Relaxed structures: HfTi3C2

In HfTi3C2, every Hf atom was replaced by Zr, Nb or Ta. Each began in the structure of HfTi3C2, and the atoms and the lattice relaxed within its symmetry.

HfTi3C2 (Pm), relaxed in PBEsol (our DFT code):
{"group": "Pm", "cell": {"a": 5.21, "b": 3.112, "c": 5.374, "beta": 109.89}, "sites": [["C", "1a", 0.4879, 0, 0.491], ["C", "1b", 0.4938, 0.5, 0.003], ["Hf", "1b", 0.7559, 0.5, 0.7495], ["Ti", "1a", 0.273, 0, 0.7567], ["Ti", "1a", 0.7261, 0, 0.2427], ["Ti", "1b", 0.2633, 0.5, 0.2572]]}

HfTi3C2 (Pm), relaxed in LDA (VASP):
{"group": "Pm", "cell": {"a": 5.162, "b": 3.088, "c": 5.332, "beta": 109.93}, "sites": [["C", "1a", 0.4879, 0, 0.491], ["C", "1b", 0.4935, 0.5, 0.0029], ["Hf", "1b", 0.7576, 0.5, 0.7501], ["Ti", "1a", 0.2718, 0, 0.756], ["Ti", "1a", 0.7275, 0, 0.2432], ["Ti", "1b", 0.2617, 0.5, 0.2569]]}

HfTi3C2 (Pm), relaxed in N12 (VASP):
{"group": "Pm", "cell": {"a": 5.201, "b": 3.096, "c": 5.341, "beta": 109.75}, "sites": [["C", "1a", 0.4908, 0, 0.4919], ["C", "1b", 0.4941, 0.5, 0.0031], ["Hf", "1b", 0.7505, 0.5, 0.7476], ["Ti", "1a", 0.275, 0, 0.7568], ["Ti", "1a", 0.7262, 0, 0.2422], ["Ti", "1b", 0.2634, 0.5, 0.2583]]}

HfTi3C2 (Pm), relaxed in r2SCAN+SOC (our DFT code):
{"group": "Pm", "cell": {"a": 5.25, "b": 3.139, "c": 5.415, "beta": 109.78}, "sites": [["C", "1a", 0.4876, 0, 0.4912], ["C", "1b", 0.4936, 0.5, 0.0027], ["Hf", "1b", 0.7542, 0.5, 0.7484], ["Ti", "1a", 0.2745, 0, 0.7578], ["Ti", "1a", 0.725, 0, 0.242], ["Ti", "1b", 0.2651, 0.5, 0.2579]]}

HfTi3C2 (Pm), relaxed in HSEsol (our DFT code):
{"group": "Pm", "cell": {"a": 5.211, "b": 3.107, "c": 5.353, "beta": 109.81}, "sites": [["C", "1a", 0.4864, 0, 0.4898], ["C", "1b", 0.4927, 0.5, 0.0033], ["Hf", "1b", 0.7552, 0.5, 0.7487], ["Ti", "1a", 0.2765, 0, 0.758], ["Ti", "1a", 0.7233, 0, 0.2419], ["Ti", "1b", 0.266, 0.5, 0.2583]]}

HfTi3C2 (Pm), relaxed in HSE06 (our DFT code):
{"group": "Pm", "cell": {"a": 5.25, "b": 3.13, "c": 5.388, "beta": 109.67}, "sites": [["C", "1a", 0.4863, 0, 0.4898], ["C", "1b", 0.4926, 0.5, 0.0032], ["Hf", "1b", 0.7541, 0.5, 0.7479], ["Ti", "1a", 0.2775, 0, 0.759], ["Ti", "1a", 0.7222, 0, 0.2411], ["Ti", "1b", 0.2673, 0.5, 0.259]]}

ZrTi3C2 (Pm), relaxed in r2SCAN (our DFT code):
{"group": "Pm", "cell": {"a": 5.301, "b": 3.147, "c": 5.444, "beta": 109.99}, "sites": [["C", "1a", 0.4855, 0, 0.488], ["C", "1b", 0.4899, 0.5, 0.0036], ["Ti", "1a", 0.2789, 0, 0.7557], ["Ti", "1a", 0.7218, 0, 0.2421], ["Ti", "1b", 0.2651, 0.5, 0.2593], ["Zr", "1b", 0.7589, 0.5, 0.7513]]}

ZrTi3C2 (Pm), relaxed in PBEsol (our DFT code):
{"group": "Pm", "cell": {"a": 5.248, "b": 3.12, "c": 5.394, "beta": 109.9}, "sites": [["C", "1a", 0.4863, 0, 0.4886], ["C", "1b", 0.4909, 0.5, 0.0037], ["Ti", "1a", 0.2765, 0, 0.7556], ["Ti", "1a", 0.7235, 0, 0.2421], ["Ti", "1b", 0.2634, 0.5, 0.2589], ["Zr", "1b", 0.7593, 0.5, 0.7511]]}

ZrTi3C2 (Pm), relaxed in LDA (VASP):
{"group": "Pm", "cell": {"a": 5.199, "b": 3.099, "c": 5.355, "beta": 109.92}, "sites": [["C", "1a", 0.4861, 0, 0.4882], ["C", "1b", 0.4902, 0.5, 0.0037], ["Ti", "1a", 0.2755, 0, 0.7549], ["Ti", "1a", 0.7245, 0, 0.2423], ["Ti", "1b", 0.2618, 0.5, 0.2589], ["Zr", "1b", 0.7618, 0.5, 0.7519]]}

ZrTi3C2 (Pm), relaxed in N12 (VASP):
{"group": "Pm", "cell": {"a": 5.239, "b": 3.108, "c": 5.365, "beta": 109.79}, "sites": [["C", "1a", 0.4883, 0, 0.4891], ["C", "1b", 0.4915, 0.5, 0.0041], ["Ti", "1a", 0.2783, 0, 0.7559], ["Ti", "1a", 0.723, 0, 0.2419], ["Ti", "1b", 0.2638, 0.5, 0.2596], ["Zr", "1b", 0.7551, 0.5, 0.7495]]}

ZrTi3C2 (Pm), relaxed in r2SCAN+SOC (our DFT code):
{"group": "Pm", "cell": {"a": 5.3, "b": 3.147, "c": 5.443, "beta": 109.97}, "sites": [["C", "1a", 0.4855, 0, 0.488], ["C", "1b", 0.4899, 0.5, 0.0036], ["Ti", "1a", 0.2789, 0, 0.7558], ["Ti", "1a", 0.7217, 0, 0.242], ["Ti", "1b", 0.2651, 0.5, 0.2594], ["Zr", "1b", 0.7589, 0.5, 0.7512]]}

ZrTi3C2 (Pm), relaxed in HSEsol (our DFT code):
{"group": "Pm", "cell": {"a": 5.253, "b": 3.111, "c": 5.374, "beta": 110.03}, "sites": [["C", "1a", 0.4853, 0, 0.4875], ["C", "1b", 0.4897, 0.5, 0.0039], ["Ti", "1a", 0.2797, 0, 0.7558], ["Ti", "1a", 0.721, 0, 0.2423], ["Ti", "1b", 0.2659, 0.5, 0.2592], ["Zr", "1b", 0.7583, 0.5, 0.7513]]}

ZrTi3C2 (Pm), relaxed in HSE06 (our DFT code):
{"group": "Pm", "cell": {"a": 5.296, "b": 3.131, "c": 5.411, "beta": 110.05}, "sites": [["C", "1a", 0.4853, 0, 0.4876], ["C", "1b", 0.4898, 0.5, 0.0038], ["Ti", "1a", 0.2806, 0, 0.7561], ["Ti", "1a", 0.7201, 0, 0.2422], ["Ti", "1b", 0.2673, 0.5, 0.2593], ["Zr", "1b", 0.7569, 0.5, 0.751]]}

NbTi3C2 (Pm), relaxed in PBEsol (our DFT code):
{"group": "Pm", "cell": {"a": 5.117, "b": 3.073, "c": 5.319, "beta": 110.16}, "sites": [["C", "1a", 0.4919, 0, 0.4945], ["C", "1b", 0.4986, 0.5, 0.0023], ["Nb", "1b", 0.7457, 0.5, 0.7484], ["Ti", "1a", 0.263, 0, 0.7561], ["Ti", "1a", 0.7373, 0, 0.2455], ["Ti", "1b", 0.2634, 0.5, 0.2531]]}

NbTi3C2 (Pm), relaxed in N12 (VASP):
{"group": "Pm", "cell": {"a": 5.111, "b": 3.058, "c": 5.289, "beta": 110.0}, "sites": [["C", "1a", 0.4946, 0, 0.4951], ["C", "1b", 0.4981, 0.5, 0.0023], ["Nb", "1b", 0.7415, 0.5, 0.7467], ["Ti", "1a", 0.2655, 0, 0.7558], ["Ti", "1a", 0.7368, 0, 0.245], ["Ti", "1b", 0.2636, 0.5, 0.255]]}

NbTi3C2 (Pm), relaxed in r2SCAN+SOC (our DFT code):
{"group": "Pm", "cell": {"a": 5.157, "b": 3.1, "c": 5.354, "beta": 109.82}, "sites": [["C", "1a", 0.4907, 0, 0.4942], ["C", "1b", 0.4988, 0.5, 0.0023], ["Nb", "1b", 0.7446, 0.5, 0.7468], ["Ti", "1a", 0.2643, 0, 0.7582], ["Ti", "1a", 0.7359, 0, 0.2439], ["Ti", "1b", 0.2656, 0.5, 0.2545]]}

NbTi3C2 (Pm), relaxed in HSEsol (our DFT code):
{"group": "Pm", "cell": {"a": 5.107, "b": 3.059, "c": 5.301, "beta": 110.01}, "sites": [["C", "1a", 0.4901, 0, 0.4931], ["C", "1b", 0.4988, 0.5, 0.0031], ["Nb", "1b", 0.7447, 0.5, 0.7476], ["Ti", "1a", 0.2657, 0, 0.7576], ["Ti", "1a", 0.7347, 0, 0.2447], ["Ti", "1b", 0.2659, 0.5, 0.2538]]}

NbTi3C2 (Pm), relaxed in HSE06 (our DFT code):
{"group": "Pm", "cell": {"a": 5.165, "b": 3.073, "c": 5.346, "beta": 110.6}, "sites": [["C", "1a", 0.4905, 0, 0.4932], ["C", "1b", 0.4988, 0.5, 0.0031], ["Nb", "1b", 0.7431, 0.5, 0.7499], ["Ti", "1a", 0.2664, 0, 0.7556], ["Ti", "1a", 0.7339, 0, 0.2465], ["Ti", "1b", 0.2674, 0.5, 0.2517]]}

TaTi3C2 (Pm), relaxed in PBEsol (our DFT code):
{"group": "Pm", "cell": {"a": 5.106, "b": 3.071, "c": 5.312, "beta": 110.13}, "sites": [["C", "1a", 0.4913, 0, 0.4955], ["C", "1b", 0.5006, 0.5, 0.0017], ["Ta", "1b", 0.7444, 0.5, 0.7476], ["Ti", "1a", 0.2606, 0, 0.7576], ["Ti", "1a", 0.7389, 0, 0.2458], ["Ti", "1b", 0.2642, 0.5, 0.2519]]}

TaTi3C2 (Pm), relaxed in N12 (VASP):
{"group": "Pm", "cell": {"a": 5.081, "b": 3.061, "c": 5.279, "beta": 109.45}, "sites": [["C", "1a", 0.4945, 0, 0.4964], ["C", "1b", 0.5002, 0.5, 0.0016], ["Ta", "1b", 0.7403, 0.5, 0.7437], ["Ti", "1a", 0.2629, 0, 0.7595], ["Ti", "1a", 0.7374, 0, 0.2429], ["Ti", "1b", 0.2647, 0.5, 0.2559]]}

TaTi3C2 (Pm), relaxed in r2SCAN+SOC (our DFT code):
{"group": "Pm", "cell": {"a": 5.149, "b": 3.092, "c": 5.35, "beta": 110.08}, "sites": [["C", "1a", 0.4907, 0, 0.4957], ["C", "1b", 0.5013, 0.5, 0.0014], ["Ta", "1b", 0.7424, 0.5, 0.747], ["Ti", "1a", 0.2607, 0, 0.7585], ["Ti", "1a", 0.7383, 0, 0.2454], ["Ti", "1b", 0.2666, 0.5, 0.2519]]}

TaTi3C2 (Pm), relaxed in HSEsol (our DFT code):
{"group": "Pm", "cell": {"a": 5.002, "b": 3.084, "c": 5.235, "beta": 106.03}, "sites": [["C", "1a", 0.4893, 0, 0.4951], ["C", "1b", 0.5013, 0.5, 0.0023], ["Ta", "1b", 0.7439, 0.5, 0.7293], ["Ti", "1a", 0.2629, 0, 0.7757], ["Ti", "1a", 0.7364, 0, 0.229], ["Ti", "1b", 0.2662, 0.5, 0.2686]]}

TaTi3C2 (Pm), held on the lattice of HfTi3C2, relaxed in r2SCAN (our DFT code):
{"group": "Pm", "cell": {"a": 5.256, "b": 3.139, "c": 5.419, "beta": 109.89}, "sites": [["C", "1a", 0.4927, 0, 0.497], ["C", "1b", 0.5011, 0.5, 0.0006], ["Ta", "1b", 0.7367, 0.5, 0.7454], ["Ti", "1a", 0.2646, 0, 0.7601], ["Ti", "1a", 0.7327, 0, 0.2428], ["Ti", "1b", 0.2723, 0.5, 0.2539]]}

TaTi3C2 (Pm), held on the lattice of HfTi3C2, relaxed in PBEsol (our DFT code):
{"group": "Pm", "cell": {"a": 5.211, "b": 3.112, "c": 5.375, "beta": 109.9}, "sites": [["C", "1a", 0.4929, 0, 0.4967], ["C", "1b", 0.5005, 0.5, 0.0009], ["Ta", "1b", 0.7391, 0.5, 0.746], ["Ti", "1a", 0.2642, 0, 0.7592], ["Ti", "1a", 0.7336, 0, 0.2433], ["Ti", "1b", 0.2697, 0.5, 0.2538]]}

TaTi3C2 (Pm), held on the lattice of HfTi3C2, relaxed in N12 (VASP):
{"group": "Pm", "cell": {"a": 5.201, "b": 3.096, "c": 5.341, "beta": 109.76}, "sites": [["C", "1a", 0.4959, 0, 0.4974], ["C", "1b", 0.4998, 0.5, 0.0009], ["Ta", "1b", 0.7348, 0.5, 0.7441], ["Ti", "1a", 0.2665, 0, 0.759], ["Ti", "1a", 0.7331, 0, 0.2424], ["Ti", "1b", 0.2699, 0.5, 0.2561]]}

TaTi3C2 (Pm), held on the lattice of HfTi3C2, relaxed in r2SCAN+SOC (our DFT code):
{"group": "Pm", "cell": {"a": 5.25, "b": 3.139, "c": 5.415, "beta": 109.78}, "sites": [["C", "1a", 0.4926, 0, 0.4971], ["C", "1b", 0.5012, 0.5, 0.0006], ["Ta", "1b", 0.7367, 0.5, 0.745], ["Ti", "1a", 0.2645, 0, 0.7605], ["Ti", "1a", 0.7328, 0, 0.2425], ["Ti", "1b", 0.2723, 0.5, 0.2543]]}

TaTi3C2 (Pm), held on the lattice of HfTi3C2, relaxed in HSEsol (our DFT code):
{"group": "Pm", "cell": {"a": 5.211, "b": 3.107, "c": 5.354, "beta": 109.81}, "sites": [["C", "1a", 0.4911, 0, 0.4954], ["C", "1b", 0.5007, 0.5, 0.0017], ["Ta", "1b", 0.7377, 0.5, 0.7451], ["Ti", "1a", 0.2676, 0, 0.7605], ["Ti", "1a", 0.73, 0, 0.2428], ["Ti", "1b", 0.273, 0.5, 0.2545]]}

TaTi3C2 (Pm), held on the lattice of HfTi3C2, relaxed in HSE06 (our DFT code):
{"group": "Pm", "cell": {"a": 5.248, "b": 3.131, "c": 5.388, "beta": 109.66}, "sites": [["C", "1a", 0.4913, 0, 0.4958], ["C", "1b", 0.5008, 0.5, 0.0015], ["Ta", "1b", 0.7362, 0.5, 0.7441], ["Ti", "1a", 0.2682, 0, 0.7613], ["Ti", "1a", 0.729, 0, 0.2419], ["Ti", "1b", 0.2744, 0.5, 0.2554]]}
